Relaxed structures from a DFT study of P on O's site in Pb2ZrTiO6 (R3m)

They can include metastable forms and reference structures, such as a clean host or a free molecule. Learned potentials proposed many of the starting structures, and made any amorphous part.

A periodic cell (77 O, 1 P, 26 Pb, 13 Ti and 13 Zr atoms, atomic moments summing to 0.6 μB), relaxed in r2SCAN:
130
Lattice="11.4679 -3.3105 4.7477 8.6009 1.6552 -9.4954 2.867 8.2762 9.4954" pbc="T T T"
O 9.957 2.395 -7.598
Ti 8.528 1.666 -6.239
O 10.079 0.912 -5.269
O 15.824 0.898 -5.257
O 8.598 3.327 -5.33
O 7.279 0.778 -5.178
O 13.002 0.849 -5.177
Pb 11.352 3.372 -4.825
Zr 17.165 0.015 -3.876
Zr 11.4 0.054 -3.879
Zr 8.573 4.994 -3.915
O 18.698 -1.003 -2.857
O 7.105 4.078 -2.877
O 12.834 4.062 -2.922
O 12.962 -0.893 -2.829
O 15.733 -0.936 -2.822
O 11.564 1.72 -2.756
O 10.091 3.988 -2.825
O 17.378 1.626 -2.683
O 5.893 1.673 -2.689
Pb 14.122 1.821 -2.558
Pb 8.36 1.759 -2.471
Pb 11.255 6.713 -2.494
Ti 5.614 3.355 -1.553
Ti 14.257 -1.594 -1.531
Ti 11.398 3.345 -1.496
Ti 17.147 3.373 -1.532
O 2.902 0.033 -0.565
O 13.021 2.584 -0.581
O 18.793 2.608 -0.559
O 11.525 4.999 -0.58
O 14.405 -0.022 -0.545
O 8.674 0.054 -0.515
O 7.278 2.687 -0.455
O 17.231 4.961 -0.527
O 10.113 7.55 -0.527
O 15.989 2.377 -0.375
O 4.422 2.478 -0.435
O 10.195 2.467 -0.374
Pb 8.241 5.056 -0.413
O 13.048 7.412 -0.401
Pb 17.051 0.171 -0.193
Pb 14.153 5.115 -0.15
Pb 5.596 0.048 -0.111
Pb 11.271 0.035 -0.135
Zr 14.263 1.687 0.844
Zr 2.788 1.636 0.865
Zr 8.58 1.741 0.923
Zr 11.313 6.577 0.901
O 15.595 5.805 1.777
O 10.104 0.573 1.882
O 15.797 0.628 1.872
O 4.397 0.722 1.887
O 7.136 0.729 1.887
O 12.838 0.76 1.893
O 12.901 5.635 1.924
O 18.662 5.656 1.91
O 11.667 -1.651 2.025
O 3.076 3.32 1.997
O 14.476 3.347 1.969
Pb 16.961 3.437 2.046
O 20.214 3.355 1.967
P 7.163 5.535 2.047
O 9.94 5.697 1.997
O 11.6 8.291 1.978
Pb 8.258 8.358 2.138
Pb 14.122 -1.556 2.226
Pb 8.398 -1.507 2.204
Pb 5.456 3.202 2.168
Pb 14.073 8.3 2.212
O 8.958 3.107 2.346
Pb 11.377 3.27 2.263
Ti 11.403 -0.014 3.244
Ti 14.226 5.019 3.219
Ti 19.983 5.017 3.233
Ti 5.681 0.014 3.252
Ti 8.841 4.864 3.55
O 17.134 1.757 4.035
O 15.908 4.43 3.988
O 5.793 1.706 4.146
O 13 -0.719 4.229
O 11.483 1.648 4.182
O 4.514 4.29 4.156
O 20.068 6.606 4.221
O 14.326 6.67 4.173
O 10.143 -0.887 4.301
O 18.729 4.094 4.26
O 10.481 4.275 4.252
O 1.664 4.041 4.355
O 13.173 4.028 4.396
O 8.843 6.499 4.477
Pb 14.134 1.625 4.611
Pb 8.499 1.677 4.606
O 7.58 3.981 4.632
Pb 5.617 6.767 4.581
Pb 17.06 6.755 4.62
Pb 22.773 6.57 4.677
Pb 11.358 6.733 4.676
Zr 16.906 3.465 5.429
Zr 5.727 3.363 5.612
Zr 8.559 8.325 5.613
Zr 11.506 3.302 5.736
O 15.546 2.534 6.529
O 9.911 2.427 6.6
O 17.217 5.109 6.571
O 7.12 7.36 6.636
O 7.143 2.212 6.743
O 12.918 2.184 6.715
O 4.365 7.293 6.671
O 10.145 7.38 6.736
O 12.875 7.375 6.693
O 5.895 4.975 6.803
O 11.641 4.976 6.843
Pb 8.412 5.166 6.95
Pb 11.269 0.031 6.98
Pb 14.158 5.139 7.032
Ti 14.329 1.679 8.011
Ti 5.673 6.653 7.995
Ti 11.417 6.689 8.034
O 14.351 3.313 8.945
O 18.663 5.701 8.914
O 15.877 5.728 9.012
O 13.019 5.945 9.026
O 7.278 5.964 8.972
O 10.182 5.798 9.115
Pb 11.309 3.392 9.411
Zr 8.527 5.02 10.355
Zr 14.289 4.976 10.391
O 12.81 4.079 11.387
O 8.714 6.676 11.506

A periodic cell (77 O, 1 P, 26 Pb, 13 Ti and 13 Zr atoms, charge +2, atomic moments summing to 0.6 μB), relaxed in r2SCAN:
130
Lattice="11.4679 -3.3105 4.7477 8.6009 1.6552 -9.4954 2.867 8.2762 9.4954" pbc="T T T"
O 9.959 2.362 -7.529
Ti 8.51 1.704 -6.25
O 15.719 0.719 -5.27
O 10.015 0.761 -5.261
O 7.236 0.746 -5.235
O 12.974 0.748 -5.249
O 8.63 3.24 -5.218
Pb 11.405 3.471 -4.806
Zr 17.131 0.043 -3.916
Zr 11.437 0.086 -3.876
O 13.006 -1.004 -2.9
O 15.76 -1.044 -2.823
O 18.69 -0.94 -2.831
O 17.28 1.672 -2.767
O 5.859 1.801 -2.845
O 11.558 1.759 -2.808
O 7.223 4.096 -2.81
O 10.16 4.127 -2.834
O 12.915 4.056 -2.827
Pb 8.333 1.844 -2.619
Pb 14.166 1.959 -2.588
Pb 11.255 6.759 -2.505
Ti 14.29 -1.586 -1.552
Ti 5.599 3.317 -1.554
Ti 11.383 3.346 -1.497
Ti 17.135 3.381 -1.521
Pb 8.323 5.159 -0.857
O 7.155 2.482 -0.564
O 12.935 2.497 -0.568
O 18.658 2.463 -0.573
O 14.386 -0.074 -0.53
O 15.884 2.411 -0.46
O 4.32 2.459 -0.521
O 10.094 2.479 -0.469
O 11.569 4.943 -0.485
O 10.022 7.392 -0.505
O 12.912 7.437 -0.524
O 2.957 -0.054 -0.45
O 17.294 4.914 -0.445
O 8.734 -0.051 -0.334
Pb 5.419 0.001 -0.223
Pb 17.044 0.174 -0.183
Pb 14.067 5.156 -0.247
Pb 11.274 0.143 -0.092
Zr 20.048 1.727 0.702
Zr 2.703 1.613 0.84
Zr 8.484 1.7 0.797
Zr 14.262 1.697 0.817
Zr 11.294 6.567 0.923
Zr 17.099 6.666 0.867
O 15.848 0.737 1.83
O 8.325 3.622 1.817
P 7.48 5.017 1.809
O 13.046 5.801 1.844
O 11.484 -1.505 1.867
O 4.385 0.814 1.926
O 12.878 0.761 1.935
O 2.904 3.381 1.852
O 14.399 3.382 1.921
O 18.783 5.806 1.9
O 11.554 8.32 1.903
O 7.2 0.775 2.036
O 10.134 0.98 1.994
O 20.15 3.346 1.961
Pb 16.859 3.437 2.037
O 15.786 5.707 2.019
Pb 8.301 -1.468 2.137
Pb 5.268 3.225 2.121
Pb 8.336 8.484 2.123
Pb 14.074 -1.514 2.176
Pb 14.026 8.326 2.188
Pb 11.493 3.29 2.279
O 10.15 5.654 2.278
Ti 11.356 0.024 3.242
Ti 5.656 0.069 3.227
Ti 14.223 5.049 3.215
Ti 19.977 5.042 3.209
Ti 8.873 4.994 3.666
O 17.179 1.674 4.057
O 12.908 -0.895 4.152
O 10.114 3.684 4.167
O 4.333 4.06 4.169
O 12.874 4.128 4.176
O 18.673 4.078 4.198
O 15.685 4.168 4.207
O 14.332 6.606 4.238
O 10.067 -0.833 4.273
O 11.682 1.521 4.341
O 5.773 1.598 4.287
O 20.155 6.529 4.311
Pb 5.51 6.881 4.334
O 7.438 4.039 4.509
Pb 17.015 6.844 4.477
Pb 14.113 1.585 4.586
Pb 8.473 1.767 4.633
O 8.859 6.493 4.649
Pb 22.715 6.542 4.671
Pb 11.448 6.901 4.668
Zr 16.995 3.345 5.407
Zr 5.712 3.428 5.575
Zr 8.528 8.362 5.635
Zr 11.491 3.364 5.692
O 7.206 2.345 6.722
O 10.02 2.346 6.687
O 15.785 2.357 6.693
O 13.039 2.455 6.685
O 11.461 5.084 6.687
O 4.442 7.494 6.655
O 17.391 4.785 6.779
O 5.825 5.043 6.762
O 7.247 7.387 6.847
O 12.95 7.354 6.759
O 10.224 7.594 6.786
Pb 11.191 0.136 6.852
Pb 8.341 5.173 6.997
Pb 14.184 5.217 6.974
Ti 5.603 6.669 7.936
Ti 14.303 1.733 7.972
Ti 11.392 6.705 7.991
O 15.822 5.707 8.93
O 13.019 0.774 8.972
O 14.482 3.256 9.03
O 12.906 5.717 8.954
O 18.637 5.719 8.981
O 7.152 5.801 9.031
O 10.108 5.777 9.021
Pb 11.275 3.539 9.326
Zr 14.253 5.015 10.371
O 8.702 6.727 11.411
O 12.919 4.005 11.472

A periodic cell (78 O, 26 Pb, 13 Ti and 13 Zr atoms), relaxed in r2SCAN:
130
Lattice="11.4679 -3.3105 4.7477 8.6009 1.6552 -9.4954 2.867 8.2762 9.4954" pbc="T T T"
O 9.979 2.363 -7.618
Ti 8.585 1.674 -6.24
O 9.97 0.767 -5.306
O 15.705 0.765 -5.315
O 7.1 0.922 -5.321
O 12.838 0.921 -5.318
O 8.671 3.327 -5.313
Pb 11.445 3.328 -4.787
Zr 11.454 0.02 -3.865
Zr 17.188 0.018 -3.871
Zr 8.583 4.995 -3.871
O 15.724 -0.962 -2.868
O 13.03 -0.772 -2.876
O 18.751 -0.785 -2.874
O 5.613 1.778 -2.869
O 11.348 1.771 -2.868
O 17.07 1.766 -2.871
O 7.129 4.008 -2.873
O 12.856 4.004 -2.875
O 10.159 4.196 -2.877
Pb 8.579 1.709 -2.444
Pb 14.326 1.687 -2.441
Pb 11.418 6.646 -2.435
Ti 14.313 -1.636 -1.494
Ti 5.708 3.317 -1.497
Ti 11.452 3.332 -1.494
Ti 17.188 3.334 -1.498
O 2.94 0.014 -0.563
O 8.686 0.014 -0.564
O 14.412 0.016 -0.567
O 7.107 2.428 -0.571
O 12.843 2.426 -0.564
O 18.563 2.413 -0.562
O 4.236 2.581 -0.568
O 9.973 2.584 -0.568
O 15.709 2.573 -0.581
O 11.553 4.983 -0.576
O 17.271 4.983 -0.565
O 9.967 7.38 -0.566
O 12.84 7.543 -0.569
Pb 5.724 0.009 -0.035
Pb 11.453 0.024 -0.037
Pb 17.193 0.05 -0.04
Pb 8.568 4.982 -0.034
Pb 14.305 4.997 -0.034
Zr 2.85 1.666 0.884
Zr 8.588 1.668 0.881
Zr 14.311 1.679 0.876
Zr 11.442 6.642 0.877
Zr 17.179 6.629 0.877
O 11.356 -1.532 1.868
O 7.118 0.713 1.873
O 12.868 0.694 1.879
O 4.427 0.899 1.881
O 10.171 0.904 1.885
O 15.906 0.912 1.871
O 2.726 3.432 1.866
O 8.482 3.428 1.874
O 14.262 3.43 1.879
O 19.965 3.433 1.879
O 9.995 5.653 1.883
O 15.711 5.697 1.886
O 13.015 5.839 1.868
O 7.295 5.851 1.876
O 18.769 5.876 1.877
O 11.36 8.388 1.88
Pb 8.564 -1.668 2.312
Pb 14.289 -1.637 2.307
Pb 5.712 3.303 2.301
Pb 17.136 3.285 2.308
Pb 11.416 3.352 2.308
Pb 8.56 8.31 2.302
Pb 14.312 8.266 2.309
Ti 5.714 0.007 3.246
Ti 11.444 0.023 3.248
Ti 8.573 4.987 3.252
Ti 14.312 4.976 3.253
Ti 20.032 4.974 3.253
O 12.845 -0.897 4.172
O 9.983 -0.74 4.181
O 5.815 1.668 4.175
O 11.56 1.665 4.19
O 17.282 1.676 4.176
O 4.234 4.06 4.172
O 9.968 4.056 4.17
O 15.711 4.082 4.184
O 7.102 4.235 4.178
O 12.835 4.231 4.177
O 18.574 4.236 4.187
O 8.682 6.632 4.186
O 14.397 6.636 4.18
O 20.137 6.637 4.177
Pb 11.45 -3.285 4.714
Pb 8.566 1.677 4.715
Pb 14.286 1.661 4.71
Pb 17.195 6.626 4.72
Pb 5.721 6.651 4.714
Pb 11.45 6.651 4.712
Zr 5.711 3.333 5.625
Zr 11.439 3.327 5.625
Zr 17.175 3.32 5.635
Zr 8.58 8.303 5.63
O 9.99 2.346 6.63
O 15.719 2.344 6.632
O 7.289 2.546 6.616
O 13.02 2.553 6.626
O 5.61 5.087 6.62
O 11.334 5.081 6.617
O 17.09 5.072 6.633
O 7.133 7.311 6.628
O 12.868 7.302 6.629
O 4.437 7.524 6.615
O 10.172 7.524 6.616
Pb 11.459 0.034 7.05
Pb 8.558 5.003 7.051
Pb 14.283 5.009 7.051
Ti 14.325 1.682 7.997
Ti 5.708 6.64 7.999
Ti 11.441 6.645 7.995
O 12.832 0.929 8.92
O 14.416 3.322 8.936
O 7.095 5.726 8.924
O 12.828 5.714 8.926
O 18.568 5.723 8.932
O 9.958 5.905 8.918
O 15.694 5.901 8.918
Pb 11.469 3.332 9.463
Zr 14.319 4.988 10.374
O 12.864 4.018 11.375
O 8.483 6.74 11.365

A periodic cell (77 O, 1 P, 26 Pb, 13 Ti and 13 Zr atoms, charge +5), relaxed in r2SCAN:
130
Lattice="11.4679 -3.3105 4.7477 8.6009 1.6552 -9.4954 2.867 8.2762 9.4954" pbc="T T T"
O 9.945 2.418 -7.623
Ti 8.671 1.623 -6.251
O 7.215 0.815 -5.273
O 10.063 0.847 -5.277
O 12.964 0.794 -5.316
O 15.812 0.82 -5.314
O 8.569 3.297 -5.328
Pb 11.595 3.315 -4.764
Zr 8.655 4.93 -3.991
Zr 11.57 -0.014 -3.898
Zr 17.273 0.001 -3.863
O 12.979 -1.04 -2.907
O 15.681 -0.815 -2.856
O 11.478 1.746 -2.854
O 17.23 1.755 -2.874
O 12.867 4.108 -2.851
O 7.085 4.171 -2.861
O 18.708 -0.943 -2.841
O 10.097 4.095 -2.83
O 5.957 1.721 -2.709
Pb 8.885 1.585 -2.596
Pb 14.522 1.634 -2.487
Pb 11.787 6.681 -2.53
Ti 5.602 3.36 -1.665
Ti 14.429 -1.699 -1.494
Ti 11.558 3.273 -1.503
Ti 17.264 3.341 -1.507
Pb 9.057 5.295 -0.827
O 8.509 0.035 -0.622
O 14.234 0.016 -0.617
O 4.331 2.481 -0.578
O 10.037 2.465 -0.585
O 15.791 2.473 -0.6
O 18.637 2.478 -0.552
O 11.404 4.962 -0.563
O 10.052 7.42 -0.579
O 2.873 -0.025 -0.548
O 12.913 2.52 -0.513
O 17.218 4.956 -0.539
O 12.954 7.395 -0.521
O 7.145 2.915 -0.183
Pb 11.729 -0.104 -0.122
Pb 17.374 -0.055 -0.15
Pb 14.396 5.001 -0.061
Pb 5.774 -0.034 -0.042
Zr 8.769 1.455 0.8
Zr 2.861 1.596 0.839
Zr 14.4 1.667 0.819
P 7.327 4.041 0.886
Zr 11.449 6.579 0.924
Zr 17.23 6.606 0.897
O 15.843 0.625 1.788
O 7.155 0.75 1.849
O 8.446 3.464 1.812
O 11.574 -1.557 1.895
O 10.139 0.725 1.941
O 4.426 0.822 1.891
O 12.839 0.838 1.874
O 20.058 3.328 1.937
O 2.97 3.363 1.889
O 14.338 3.37 1.917
O 12.934 5.652 1.887
O 18.703 5.666 1.924
O 9.773 5.825 1.905
O 15.64 5.791 1.876
O 11.489 8.338 1.905
Pb 17.467 3.273 2.149
Pb 11.772 3.212 2.235
Pb 14.327 -1.749 2.263
Pb 8.718 -1.625 2.305
Pb 8.718 8.349 2.293
Pb 14.42 8.272 2.287
Pb 5.291 3.152 2.405
Ti 5.832 -0.03 3.22
Ti 14.339 4.995 3.223
Ti 20.095 5.039 3.233
Ti 11.538 -0.008 3.255
Ti 8.778 5.018 3.404
O 17.023 1.718 4.056
O 7.146 4.283 4.095
O 10.089 -0.855 4.195
O 12.961 -0.806 4.198
O 5.719 1.646 4.185
O 11.512 1.645 4.198
O 18.719 4.044 4.208
O 4.259 4.081 4.227
O 12.927 4.122 4.169
O 14.245 6.647 4.152
O 20.065 6.609 4.211
O 8.499 6.677 4.175
O 10.047 4.169 4.318
O 15.761 4.282 4.299
Pb 8.732 1.623 4.715
Pb 14.383 1.553 4.661
Pb 5.864 6.618 4.671
Pb 11.606 6.657 4.704
Pb 17.298 6.673 4.702
Zr 17.09 3.389 5.448
Zr 5.845 3.311 5.602
Zr 11.571 3.302 5.638
Zr 8.677 8.304 5.688
O 13.086 2.39 6.615
O 7.344 2.453 6.593
O 5.726 5.053 6.64
O 10.112 7.253 6.622
O 7.092 7.428 6.641
O 12.822 7.484 6.626
O 10.055 2.394 6.656
O 15.834 2.383 6.68
O 11.618 5.039 6.68
O 17.414 4.951 6.71
O 4.37 7.358 6.686
Pb 11.533 0.033 6.992
Pb 8.684 5.008 7.066
Pb 14.396 5.04 7.056
Ti 14.339 1.727 7.996
Ti 5.792 6.604 8.013
Ti 11.506 6.573 7.978
O 12.896 0.849 8.884
O 7.231 5.797 8.926
O 12.955 5.846 8.948
O 14.325 3.311 8.961
O 10.11 5.736 8.967
O 15.816 5.794 8.958
O 18.704 5.923 9.032
Pb 11.53 3.358 9.429
Pb 2.914 8.213 9.457
Zr 14.38 4.962 10.391
O 12.792 4.123 11.376
O 8.604 6.722 11.373

A periodic cell (77 O, 1 P, 26 Pb, 13 Ti and 13 Zr atoms, charge +4, atomic moments summing to 0.7 μB), relaxed in r2SCAN:
130
Lattice="11.4679 -3.3105 4.7477 8.6009 1.6552 -9.4954 2.867 8.2762 9.4954" pbc="T T T"
O 9.924 2.423 -7.633
Ti 8.66 1.627 -6.254
O 7.21 0.817 -5.272
O 12.965 0.755 -5.312
O 15.803 0.796 -5.329
O 10.065 0.856 -5.286
O 8.568 3.306 -5.339
Pb 11.574 3.315 -4.759
Zr 8.647 4.935 -3.987
Zr 11.563 -0.019 -3.893
Zr 17.255 0.003 -3.867
O 12.971 -1.056 -2.904
O 15.67 -0.827 -2.865
O 11.495 1.733 -2.852
O 17.183 1.764 -2.887
O 10.138 4.082 -2.9
O 7.084 4.183 -2.859
O 18.693 -0.936 -2.842
O 12.878 4.097 -2.843
O 5.947 1.729 -2.703
Pb 8.874 1.589 -2.585
Pb 14.494 1.654 -2.487
Pb 11.779 6.689 -2.532
Ti 5.603 3.359 -1.638
Ti 14.407 -1.691 -1.493
Ti 11.562 3.29 -1.508
Ti 17.256 3.339 -1.511
Pb 9.048 5.284 -0.826
O 2.855 -0.011 -0.56
O 14.23 0.01 -0.612
O 8.49 0.075 -0.614
O 4.309 2.494 -0.567
O 10.027 2.494 -0.598
O 15.778 2.481 -0.597
O 18.612 2.455 -0.564
O 11.461 4.959 -0.557
O 10.055 7.466 -0.57
O 12.906 2.505 -0.516
O 17.232 4.959 -0.542
O 12.943 7.416 -0.519
O 7.118 2.966 -0.165
Pb 11.682 -0.066 -0.111
Pb 17.358 -0.033 -0.139
Pb 14.364 5 -0.052
Pb 5.767 -0.047 -0.033
Zr 8.722 1.524 0.812
Zr 2.849 1.605 0.845
Zr 14.395 1.665 0.823
P 7.319 4.158 0.89
Zr 11.443 6.588 0.922
Zr 17.221 6.602 0.895
O 15.841 0.629 1.794
O 8.435 3.501 1.838
O 11.55 -1.533 1.878
O 4.369 0.755 1.903
O 7.125 0.763 1.855
O 10.117 0.776 1.926
O 12.824 0.848 1.871
O 2.864 3.376 1.883
O 14.322 3.371 1.915
O 20.036 3.386 1.858
O 12.933 5.664 1.889
O 18.696 5.709 1.935
O 9.78 5.837 1.908
O 15.639 5.783 1.887
O 11.484 8.347 1.905
Pb 11.756 3.218 2.233
Pb 17.453 3.291 2.154
Pb 14.304 -1.725 2.274
Pb 8.667 -1.622 2.293
Pb 14.416 8.294 2.285
Pb 8.693 8.355 2.294
Pb 5.299 3.151 2.392
Ti 5.812 -0.024 3.233
Ti 11.509 0.002 3.248
Ti 14.335 4.996 3.233
Ti 20.099 5.045 3.226
Ti 8.759 5.011 3.391
O 17 1.732 4.039
O 7.123 4.288 4.115
O 10.062 -0.831 4.187
O 12.933 -0.811 4.179
O 5.739 1.603 4.239
O 11.504 1.655 4.197
O 18.712 4.039 4.181
O 12.911 4.126 4.166
O 14.228 6.636 4.166
O 20.059 6.619 4.205
O 8.477 6.679 4.163
O 4.215 4.111 4.269
O 10.026 4.179 4.316
O 15.752 4.269 4.311
Pb 8.71 1.622 4.713
Pb 14.348 1.574 4.67
Pb 5.852 6.625 4.67
Pb 11.59 6.664 4.706
Pb 17.291 6.662 4.694
Zr 17.096 3.364 5.458
Zr 5.835 3.316 5.598
Zr 11.551 3.314 5.642
Zr 8.659 8.315 5.683
O 13.073 2.439 6.614
O 7.337 2.483 6.607
O 5.703 5.059 6.648
O 10.099 7.275 6.615
O 7.078 7.429 6.635
O 12.799 7.51 6.624
O 10.039 2.395 6.651
O 15.804 2.373 6.678
O 17.42 4.925 6.713
O 11.596 5.062 6.677
O 4.349 7.371 6.683
Pb 11.558 0.016 6.984
Pb 8.667 5.006 7.069
Pb 14.368 5.021 7.055
Ti 14.334 1.721 8.002
Ti 5.779 6.613 8.011
Ti 11.485 6.597 7.985
O 12.855 0.879 8.871
O 7.213 5.801 8.925
O 12.945 5.885 8.94
O 14.291 3.327 8.956
O 10.083 5.78 8.963
O 15.812 5.782 8.954
O 18.697 5.927 9.026
Pb 11.528 3.319 9.432
Pb 2.896 8.207 9.447
Zr 14.363 4.978 10.382
O 12.783 4.141 11.37
O 8.613 6.715 11.365

A periodic cell (35 O, 1 P, 12 Pb, 6 Ti and 6 Zr atoms, charge -1), relaxed in r2SCAN:
60
Lattice="5.7339 -6.621 -4.7477 -2.867 8.2762 -4.7477 5.7339 6.621 4.7477" pbc="T T T"
O 4.173 2.556 -7.681
O 3.037 0.073 -7.559
Ti 2.794 1.668 -6.283
O 4.432 1.048 -5.495
O 5.633 -1.587 -5.406
O 1.655 5.98 -5.361
O 2.89 3.341 -5.295
O 7.631 5.914 -5.289
O -1.122 5.609 -5.166
O 4.517 -4.184 -5.12
O 1.638 0.749 -5.133
Pb 5.785 3.347 -4.944
O 4.801 5.622 -4.86
Zr 5.455 0.107 -4.052
Zr 2.907 4.971 -3.924
Zr 8.667 4.919 -3.805
O 3.992 -0.696 -2.975
O 3.028 -3.242 -2.856
O 5.798 1.809 -2.925
O 1.363 4.151 -2.915
O 7.045 4.205 -2.87
O 3.073 6.68 -2.816
O 1.436 8.849 -2.824
O 7.198 8.983 -2.754
O 4.21 9.109 -2.811
O 0.235 1.679 -2.725
O 4.285 4.016 -2.683
Pb 5.543 -3.437 -2.641
P 7.067 -1.056 -2.602
Pb 8.311 1.465 -2.603
Pb -0.016 6.709 -2.605
Pb 2.717 1.785 -2.47
Pb 5.601 6.561 -2.53
Ti 2.884 -1.632 -1.517
Ti -0.045 3.325 -1.489
Ti 5.668 3.317 -1.543
Ti 2.871 8.282 -1.524
Ti 8.859 -1.769 -1.296
O 7.261 2.419 -0.617
O 2.838 0.001 -0.547
O 1.591 2.718 -0.495
O 5.837 4.921 -0.501
O 1.529 7.349 -0.536
O 4.36 7.512 -0.477
O 2.798 9.905 -0.538
O 8.856 -0.09 -0.359
O 4.465 2.371 -0.45
Pb 5.616 0.039 -0.166
Pb 2.677 5.093 -0.172
Pb 8.387 4.922 -0.102
Pb 5.726 9.957 -0.067
Zr 8.566 1.609 0.84
Zr 2.89 1.715 0.906
Zr 5.694 6.614 0.897
O 4.41 10.522 1.901
O 7.138 5.542 1.976
O 4.287 5.725 1.963
O 3.215 3.209 2.211
Pb 5.776 3.354 2.241
Pb 5.723 6.651 4.644

A periodic cell (77 O, 1 P, 26 Pb, 13 Ti and 13 Zr atoms, charge -1), relaxed in r2SCAN:
130
Lattice="11.4679 -3.3105 4.7477 8.6009 1.6552 -9.4954 2.867 8.2762 9.4954" pbc="T T T"
O 9.941 2.498 -7.613
Ti 8.562 1.63 -6.229
O 12.966 0.788 -5.286
O 10.102 0.927 -5.303
O 15.809 0.87 -5.291
O 8.546 3.318 -5.309
O 7.261 0.779 -5.231
Pb 11.413 3.301 -4.789
Zr 11.442 0.024 -3.863
Zr 17.221 -0.037 -3.85
Zr 8.618 4.97 -3.876
O 18.732 -0.943 -2.86
O 11.553 1.773 -2.862
O 7.034 4.191 -2.887
O 12.763 4.183 -2.913
O 12.937 -0.908 -2.842
O 15.652 -0.795 -2.849
O 5.884 1.749 -2.833
O 17.366 1.708 -2.836
O 10.071 3.996 -2.846
Pb 14.351 1.682 -2.459
Pb 8.539 1.674 -2.413
Pb 11.47 6.594 -2.429
Ti 14.313 -1.65 -1.522
Ti 5.695 3.338 -1.509
Ti 11.467 3.301 -1.493
Ti 17.192 3.303 -1.515
O 2.778 0.008 -0.576
O 4.371 2.4 -0.56
O 12.996 2.536 -0.609
O 18.738 2.593 -0.589
O 11.485 4.961 -0.579
O 17.108 4.951 -0.574
O 10.079 7.503 -0.56
O 14.301 -0.06 -0.54
O 8.539 0.038 -0.549
O 15.893 2.326 -0.524
O 10.137 2.41 -0.492
O 7.235 2.663 -0.493
O 12.988 7.361 -0.532
Pb 11.424 -0.028 -0.056
Pb 14.297 5.002 -0.083
Pb 8.434 5.086 -0.11
Pb 5.748 -0.014 -0.041
Pb 17.192 0.021 -0.044
Pb 11.472 9.896 -0.02
Zr 2.859 1.626 0.866
Zr 14.322 1.646 0.867
Zr 8.616 1.699 0.922
Zr 11.417 6.603 0.887
O 15.565 5.891 1.777
O 11.655 -1.597 1.898
O 10.081 0.582 1.852
O 15.795 0.638 1.856
O 4.352 0.665 1.868
O 7.084 0.787 1.871
O 12.788 0.832 1.881
O 3.055 3.393 1.872
O 14.471 3.393 1.854
O 20.213 3.417 1.852
O 12.914 5.62 1.902
O 18.632 5.621 1.876
O 9.998 5.722 1.928
O 11.609 8.352 1.905
Pb 17.154 3.351 2.15
P 7.047 5.592 2.118
Pb 5.539 3.241 2.164
O 8.921 3.216 2.184
Pb 11.435 3.306 2.25
Pb 8.355 8.098 2.222
Pb 14.279 -1.656 2.279
Pb 8.578 -1.606 2.291
Pb 14.288 8.299 2.29
Ti 11.453 -0.02 3.241
Ti 14.257 5.009 3.207
Ti 20.04 4.969 3.24
Ti 5.742 -0.001 3.25
Ti 8.794 4.84 3.486
O 15.906 4.388 3.941
O 17.002 1.707 4.09
O 18.697 4.009 4.135
O 4.473 4.291 4.102
O 10.093 -0.943 4.177
O 12.962 -0.755 4.191
O 11.409 1.625 4.183
O 5.728 1.669 4.16
O 10.449 4.269 4.192
O 14.268 6.648 4.171
O 19.97 6.587 4.206
O 13.142 3.997 4.312
O 8.812 6.534 4.377
Pb 14.177 1.604 4.62
O 7.588 3.949 4.592
Pb 5.661 6.653 4.641
Pb 8.568 1.623 4.683
Pb 11.397 6.659 4.706
Pb 17.179 6.761 4.652
Zr 16.899 3.459 5.437
Zr 5.745 3.299 5.607
Zr 8.596 8.279 5.634
Zr 11.493 3.296 5.694
O 15.411 2.663 6.496
O 17.223 5.151 6.504
O 9.832 2.554 6.58
O 7.05 7.474 6.635
O 7.112 2.208 6.696
O 12.85 2.182 6.688
O 5.873 5.027 6.664
O 11.616 5.038 6.712
O 4.31 7.283 6.662
O 10.111 7.364 6.698
O 12.814 7.473 6.679
Pb 11.428 -0.04 7.049
Pb 8.518 4.989 7.003
Pb 14.235 5.097 7.053
Ti 14.32 1.675 7.972
Ti 5.727 6.625 7.986
Ti 11.44 6.652 8.027
O 14.239 3.301 8.932
O 15.824 5.692 8.925
O 18.652 5.7 8.876
O 7.239 5.915 8.923
O 13.049 0.703 8.973
O 10.116 5.754 9.002
O 12.973 5.928 8.983
Pb 11.435 3.321 9.463
Zr 14.319 4.946 10.386
Zr 8.575 4.983 10.357
O 12.74 4.196 11.378
O 8.706 6.7 11.407

A periodic cell (35 O, 1 P, 12 Pb, 6 Ti and 6 Zr atoms, charge +3), relaxed in r2SCAN:
60
Lattice="5.7339 -6.621 -4.7477 -2.867 8.2762 -4.7477 5.7339 6.621 4.7477" pbc="T T T"
O 4.26 2.404 -7.577
Ti 2.88 1.673 -6.279
Ti 5.785 6.611 -5.697
O 5.743 -1.646 -5.301
O 2.853 3.324 -5.336
O 7.255 5.555 -5.296
O 1.394 5.797 -5.299
O 4.222 0.832 -5.215
O 4.247 5.945 -5.05
Pb 5.853 3.258 -4.786
Zr 5.647 0.031 -4.022
Zr 2.805 4.891 -4.007
Zr 8.659 5.025 -3.82
P 8.134 -1.361 -3.136
O 4.317 4.052 -2.866
O 4.26 -0.881 -2.842
O 5.7 1.682 -2.804
O 1.342 3.998 -2.834
O 7.124 4.011 -2.84
O 2.608 6.664 -2.81
O 8.454 6.736 -2.781
O 4.197 8.998 -2.825
O 1.492 9.207 -2.823
O 7.292 9.191 -2.815
Pb 5.415 -3.41 -2.574
Pb 0.13 6.765 -2.583
Pb 2.984 1.654 -2.508
Pb 8.776 1.894 -2.492
Pb 5.881 6.648 -2.411
Pb 2.947 11.505 -2.408
Ti 2.827 -1.617 -1.471
Ti 5.795 3.247 -1.516
Ti 0.018 3.359 -1.485
Ti 2.875 8.306 -1.489
Pb 3.123 5.014 -0.964
O 4.253 2.531 -0.561
O 5.709 4.963 -0.602
O 4.201 7.324 -0.577
O 1.327 7.596 -0.555
O 2.924 0.024 -0.491
O 1.334 2.379 -0.531
O 7.115 2.483 -0.458
O 10.003 2.559 -0.48
O 7.076 7.514 -0.518
O 2.989 9.892 -0.494
O 4.327 12.443 -0.48
O 8.777 0.037 -0.38
Pb 5.637 -0.014 -0.053
Pb 0.054 0.187 -0.091
Pb 8.604 4.927 -0.038
Pb 5.686 9.861 -0.048
Zr 2.845 1.736 0.832
Zr 5.741 6.597 0.846
Zr 8.539 1.659 0.901
O 2.62 3.653 1.817
O 3.957 5.736 1.787
O 8.611 3.423 1.939
O 7.186 5.728 1.943
O 5.541 8.292 1.909
O 4.348 10.644 1.948
